Relaxed structures: SnGe12Si3

One point defect at a time was put into SnGe12Si3: Si vacancy (site 3 of 3); Ge vacancy (site 11 of 12). The perfect cell has 64 atoms. Its lattice was held, and the atoms relaxed.

SnGe12Si3 (P3m1), relaxed in PBEsol (our DFT code):
{"group": "P3m1", "cell": {"a": 4.007, "c": 26.324}, "sites": [["Ge", "1a", 0, 0, 0.1989], ["Ge", "1a", 0, 0, 0.5532], ["Ge", "1a", 0, 0, 0.7091], ["Ge", "1a", 0, 0, 0.8021], ["Ge", "1a", 0, 0, 0.9542], ["Ge", "1b", "1/3", "2/3", 0.074], ["Ge", "1b", "1/3", "2/3", 0.168], ["Ge", "1b", "1/3", "2/3", 0.5842], ["Ge", "1b", "1/3", "2/3", 0.6783], ["Ge", "1c", "2/3", "1/3", 0.3187], ["Ge", "1c", "2/3", "1/3", 0.4122], ["Ge", "1c", "2/3", "1/3", 0.8332], ["Si", "1a", 0, 0, 0.0454], ["Si", "1a", 0, 0, 0.2899], ["Si", "1c", "2/3", "1/3", 0.9252], ["Sn", "1a", 0, 0, 0.4534]]}

SnGe12Si3 (P3m1), relaxed in LDA (CP2K):
{"group": "P3m1", "cell": {"a": 3.954, "c": 25.969}, "sites": [["Ge", "1a", 0, 0, 0.1993], ["Ge", "1a", 0, 0, 0.5529], ["Ge", "1a", 0, 0, 0.7086], ["Ge", "1a", 0, 0, 0.8015], ["Ge", "1a", 0, 0, 0.9541], ["Ge", "1b", "1/3", "2/3", 0.0744], ["Ge", "1b", "1/3", "2/3", 0.1684], ["Ge", "1b", "1/3", "2/3", 0.5838], ["Ge", "1b", "1/3", "2/3", 0.6778], ["Ge", "1c", "2/3", "1/3", 0.3196], ["Ge", "1c", "2/3", "1/3", 0.413], ["Ge", "1c", "2/3", "1/3", 0.8325], ["Si", "1a", 0, 0, 0.0455], ["Si", "1a", 0, 0, 0.2905], ["Si", "1c", "2/3", "1/3", 0.9247], ["Sn", "1a", 0, 0, 0.4532]]}

A neutral Si vacancy (site 3 of 3) in SnGe12Si3 (P3m1), 64-atom cell, relaxed in r2SCAN (our DFT code):
{"group": "P3m1", "cell": {"a": 8.018, "c": 26.364}, "sites": [["Ge", "1a", 0, 0, 0.3174], ["Ge", "1a", 0, 0, 0.4113], ["Ge", "1a", 0, 0, 0.9067], ["Ge", "1b", "1/3", "2/3", 0.0684], ["Ge", "1b", "1/3", "2/3", 0.1638], ["Ge", "1b", "1/3", "2/3", 0.5868], ["Ge", "1b", "1/3", "2/3", 0.6826], ["Ge", "1c", "2/3", "1/3", 0.1968], ["Ge", "1c", "2/3", "1/3", 0.5532], ["Ge", "1c", "2/3", "1/3", 0.7088], ["Ge", "1c", "2/3", "1/3", 0.8016], ["Ge", "1c", "2/3", "1/3", 0.9523], ["Ge", "3d", 0.0014, 0.5007, 0.8314], ["Ge", "3d", 0.1547, 0.3095, 0.8067], ["Ge", "3d", 0.1639, 0.3278, 0.7125], ["Ge", "3d", 0.1652, 0.3305, 0.9486], ["Ge", "3d", 0.1671, 0.3342, 0.1968], ["Ge", "3d", 0.1677, 0.3354, 0.553], ["Ge", "3d", 0.3321, 0.1661, 0.5842], ["Ge", "3d", 0.3322, 0.1661, 0.6784], ["Ge", "3d", 0.3326, 0.1663, 0.1654], ["Ge", "3d", 0.3327, 0.1664, 0.0712], ["Ge", "3d", 0.5, 0, 0.3175], ["Ge", "3d", 0.5001, 0.0002, 0.4111], ["Si", "1c", "2/3", "1/3", 0.0429], ["Si", "1c", "2/3", "1/3", 0.288], ["Si", "3d", 0.1646, 0.3292, 0.0405], ["Si", "3d", 0.1669, 0.3338, 0.288], ["Si", "3d", 0.5004, 0.0009, 0.9226], ["Sn", "1c", "2/3", "1/3", 0.4527], ["Sn", "3d", 0.1669, 0.3339, 0.4526]]}

A neutral Si vacancy (site 3 of 3) in SnGe12Si3 (P3m1), 64-atom cell, relaxed in PBEsol (our DFT code):
{"group": "P3m1", "cell": {"a": 8.013, "c": 26.324}, "sites": [["Ge", "1a", 0, 0, 0.1963], ["Ge", "1a", 0, 0, 0.554], ["Ge", "1a", 0, 0, 0.7093], ["Ge", "1a", 0, 0, 0.8024], ["Ge", "1a", 0, 0, 0.9517], ["Ge", "1b", "1/3", "2/3", 0.3174], ["Ge", "1b", "1/3", "2/3", 0.4119], ["Ge", "1b", "1/3", "2/3", 0.9024], ["Ge", "1c", "2/3", "1/3", 0.0668], ["Ge", "1c", "2/3", "1/3", 0.1628], ["Ge", "1c", "2/3", "1/3", 0.5889], ["Ge", "1c", "2/3", "1/3", 0.6853], ["Ge", "3d", 0.0042, 0.5021, 0.9473], ["Ge", "3d", 0.0077, 0.5038, 0.714], ["Ge", "3d", 0.0385, 0.5192, 0.8087], ["Ge", "3d", 0.167, 0.334, 0.0706], ["Ge", "3d", 0.1672, 0.3343, 0.165], ["Ge", "3d", 0.1672, 0.3345, 0.6789], ["Ge", "3d", 0.1676, 0.3351, 0.5846], ["Ge", "3d", 0.3328, 0.1664, 0.4112], ["Ge", "3d", 0.3332, 0.1666, 0.3173], ["Ge", "3d", 0.3375, 0.1687, 0.8304], ["Ge", "3d", 0.5007, 0.0014, 0.1964], ["Ge", "3d", 0.5017, 0.0034, 0.5537], ["Si", "1a", 0, 0, 0.0425], ["Si", "1a", 0, 0, 0.2878], ["Si", "3d", 0.0051, 0.5025, 0.0395], ["Si", "3d", 0.3321, 0.166, 0.922], ["Si", "3d", 0.5002, 0.0005, 0.288], ["Sn", "1a", 0, 0, 0.4534], ["Sn", "3d", 0.5007, 0.0013, 0.4532]]}

A neutral Si vacancy (site 3 of 3) in SnGe12Si3 (P3m1), 64-atom cell, relaxed in LDA (CP2K):
{"group": "P3m1", "cell": {"a": 7.908, "c": 25.969}, "sites": [["Ge", "1a", 0, 0, 0.318], ["Ge", "1a", 0, 0, 0.4124], ["Ge", "1a", 0, 0, 0.9036], ["Ge", "1b", "1/3", "2/3", 0.0676], ["Ge", "1b", "1/3", "2/3", 0.1635], ["Ge", "1b", "1/3", "2/3", 0.5878], ["Ge", "1b", "1/3", "2/3", 0.6841], ["Ge", "1c", "2/3", "1/3", 0.1967], ["Ge", "1c", "2/3", "1/3", 0.5534], ["Ge", "1c", "2/3", "1/3", 0.7088], ["Ge", "1c", "2/3", "1/3", 0.8016], ["Ge", "1c", "2/3", "1/3", 0.9517], ["Ge", "3d", 0.0032, 0.5016, 0.8301], ["Ge", "3d", 0.1495, 0.2989, 0.8075], ["Ge", "3d", 0.1631, 0.3263, 0.7129], ["Ge", "3d", 0.1646, 0.3292, 0.9476], ["Ge", "3d", 0.1673, 0.3345, 0.1967], ["Ge", "3d", 0.168, 0.336, 0.5533], ["Ge", "3d", 0.3319, 0.1659, 0.5841], ["Ge", "3d", 0.3323, 0.1662, 0.6783], ["Ge", "3d", 0.3324, 0.1662, 0.1655], ["Ge", "3d", 0.3328, 0.1664, 0.0711], ["Ge", "3d", 0.5, 0.0001, 0.3181], ["Ge", "3d", 0.5001, 0.0003, 0.412], ["Si", "1c", "2/3", "1/3", 0.0427], ["Si", "1c", "2/3", "1/3", 0.2884], ["Si", "3d", 0.1642, 0.3285, 0.04], ["Si", "3d", 0.1669, 0.3338, 0.2885], ["Si", "3d", 0.5005, 0.0011, 0.9218], ["Sn", "1c", "2/3", "1/3", 0.453], ["Sn", "3d", 0.1671, 0.3343, 0.4529]]}

A neutral Ge vacancy (site 11 of 12) in SnGe12Si3 (P3m1), 64-atom cell, relaxed in r2SCAN (our DFT code):
63
Lattice="8.0179 0 0 -4.0089 6.9437 0 0 0 26.3643" pbc="T T T"
Si 0.021 0.014 1.108
Si 3.98 0.014 1.108
Si 2.001 3.442 1.108
Si 6.01 3.471 1.17
Ge 2.001 5.785 1.84
Ge 0 2.312 1.917
Ge 4.002 2.312 1.917
Ge -2.008 5.789 1.917
Ge 0.001 2.311 4.4
Ge 4.001 2.311 4.4
Ge -2.008 5.791 4.4
Ge 2.001 5.786 4.356
Ge 2.001 3.478 5.227
Ge 6.01 3.471 5.227
Ge 0.003 6.939 5.227
Ge 4 6.939 5.227
Si 2.002 3.474 7.634
Si 6.011 3.471 7.634
Si 0 6.941 7.634
Si 4.003 6.941 7.634
Ge 2.002 1.157 8.407
Ge 6.011 1.157 8.41
Ge -0.003 4.628 8.41
Ge 4.007 4.628 8.41
Ge 2.003 1.157 10.883
Ge 6.012 1.158 10.878
Ge -0.003 4.627 10.878
Ge 4.008 4.628 10.878
Sn 2.003 3.475 11.973
Sn 6.012 3.471 11.975
Sn 0.002 6.941 11.973
Sn 4.004 6.941 11.973
Ge 2.003 3.486 14.621
Ge 6.012 3.471 14.625
Ge 0.011 6.936 14.621
Ge 3.996 6.936 14.62
Ge 0.006 2.31 15.442
Ge 4 2.31 15.442
Ge -2.006 5.794 15.442
Ge 2.004 5.786 15.513
Ge 0.006 2.31 17.924
Ge 4.001 2.31 17.923
Ge -2.005 5.794 17.924
Ge 2.004 5.786 18.038
Ge 6.012 3.471 18.725
Ge 0.033 0.019 18.827
Ge 3.975 0.019 18.826
Ge 2.003 3.432 18.826
Ge 6.012 3.471 21.172
Ge 0.156 0.09 21.311
Ge 3.85 0.09 21.309
Ge 2.003 3.289 21.31
Ge 6.011 1.144 21.952
Ge 0.009 4.635 21.952
Ge 3.997 4.634 21.952
Si 2 1.156 24.053
Si 6.01 1.166 24.358
Si -0.011 4.624 24.358
Si 4.013 4.624 24.358
Ge 0.03 0.019 25.047
Ge 3.971 0.019 25.046
Ge 2.001 3.432 25.046
Ge 6.01 3.471 25.144

A neutral Ge vacancy (site 11 of 12) in SnGe12Si3 (P3m1), 64-atom cell, relaxed in PBEsol (our DFT code):
63
Lattice="8.0131 0 0 -4.0066 6.9396 0 0 0 26.3244" pbc="T T T"
Si 0.029 0.018 1.073
Si 3.97 0.018 1.073
Si 2 3.431 1.073
Si 6.006 3.469 1.158
Ge 2 5.782 1.785
Ge 0.001 2.31 1.896
Ge 3.999 2.31 1.895
Ge -2.007 5.787 1.895
Ge 2 5.783 4.316
Ge 0.003 2.309 4.381
Ge 3.997 2.309 4.381
Ge -2.007 5.79 4.381
Ge 2 3.48 5.205
Ge 6.006 3.47 5.204
Ge 0.005 6.934 5.205
Ge 3.994 6.934 5.205
Si 2 3.473 7.617
Si 6.007 3.47 7.615
Si 0 6.937 7.617
Si 4 6.937 7.617
Ge 2 1.156 8.393
Ge 6.007 1.157 8.392
Ge -0.004 4.626 8.391
Ge 4.004 4.626 8.392
Ge 2.001 1.156 10.882
Ge 6.008 1.16 10.864
Ge -0.006 4.624 10.864
Ge 4.009 4.624 10.864
Sn 2.002 3.48 11.971
Sn 6.008 3.469 11.975
Sn 0.007 6.934 11.971
Sn 3.996 6.934 11.97
Ge 2.002 3.493 14.619
Ge 6.009 3.469 14.626
Ge 0.02 6.927 14.619
Ge 3.985 6.927 14.619
Ge 0.01 2.306 15.431
Ge 3.994 2.306 15.431
Ge -2.004 5.795 15.431
Ge 2.003 5.782 15.549
Ge 0.007 2.307 17.914
Ge 3.999 2.307 17.914
Ge -2.004 5.791 17.914
Ge 2.003 5.782 18.091
Ge 6.009 3.469 18.713
Ge 0.049 0.027 18.845
Ge 3.958 0.027 18.844
Ge 2.003 3.412 18.845
Ge 6.009 3.468 21.161
Ge 0.24 0.137 21.341
Ge 3.764 0.138 21.339
Ge 2.002 3.191 21.34
Ge 6.008 1.127 21.901
Ge 0.022 4.639 21.901
Ge 3.982 4.638 21.901
Si 1.999 1.157 23.865
Si 6.007 1.167 24.309
Si -0.012 4.621 24.309
Si 4.013 4.62 24.309
Ge 0.046 0.028 24.966
Ge 3.953 0.028 24.966
Ge 2 3.412 24.966
Ge 6.007 3.469 25.092

A neutral Ge vacancy (site 11 of 12) in SnGe12Si3 (P3m1), 64-atom cell, relaxed in LDA (CP2K):
63
Lattice="7.9084 0 0 -3.9542 6.8488 0 0 0 25.969" pbc="T T T"
Si 0.027 0.016 1.077
Si 3.921 0.016 1.077
Si 1.974 3.388 1.076
Si 5.928 3.423 1.147
Ge 1.974 5.706 1.789
Ge 0 2.28 1.886
Ge 3.948 2.28 1.886
Ge -1.98 5.71 1.886
Ge 0.003 2.279 4.336
Ge 3.947 2.279 4.337
Ge -1.98 5.712 4.336
Ge 1.974 5.706 4.281
Ge 1.975 3.432 5.147
Ge 5.929 3.423 5.148
Ge 0.005 6.843 5.147
Ge 3.944 6.843 5.146
Si 1.974 3.427 7.529
Si 5.929 3.423 7.53
Si 0.001 6.845 7.529
Si 3.948 6.845 7.529
Ge 1.974 1.14 8.295
Ge 5.929 1.141 8.3
Ge -0.003 4.564 8.301
Ge 3.952 4.564 8.3
Ge 1.974 1.141 10.746
Ge 5.929 1.144 10.738
Ge -0.001 4.566 10.738
Ge 3.955 4.565 10.738
Sn -1.977 3.425 11.802
Sn 1.977 3.429 11.802
Sn 0.003 6.847 11.802
Sn 3.947 6.846 11.802
Ge 1.975 3.442 14.408
Ge 5.929 3.424 14.409
Ge 0.014 6.839 14.408
Ge 3.937 6.839 14.408
Ge 0.006 2.278 15.209
Ge 3.944 2.278 15.21
Ge -1.979 5.716 15.209
Ge 1.976 5.707 15.305
Ge 0.004 2.279 17.657
Ge 3.946 2.278 17.657
Ge -1.978 5.715 17.657
Ge 1.977 5.707 17.807
Ge 5.929 3.424 18.446
Ge 0.041 0.024 18.558
Ge 3.911 0.023 18.558
Ge 1.975 3.375 18.557
Ge 5.929 3.424 20.858
Ge 0.222 0.13 21.014
Ge 3.728 0.129 21.013
Ge 1.974 3.168 21.013
Ge 5.929 1.117 21.592
Ge 0.018 4.579 21.592
Ge 3.931 4.579 21.591
Si 1.974 1.141 23.585
Si 5.929 1.149 23.975
Si -0.01 4.561 23.975
Si 3.959 4.561 23.975
Ge 0.042 0.025 24.644
Ge 3.906 0.025 24.645
Ge 1.974 3.372 24.644
Ge 5.929 3.424 24.753
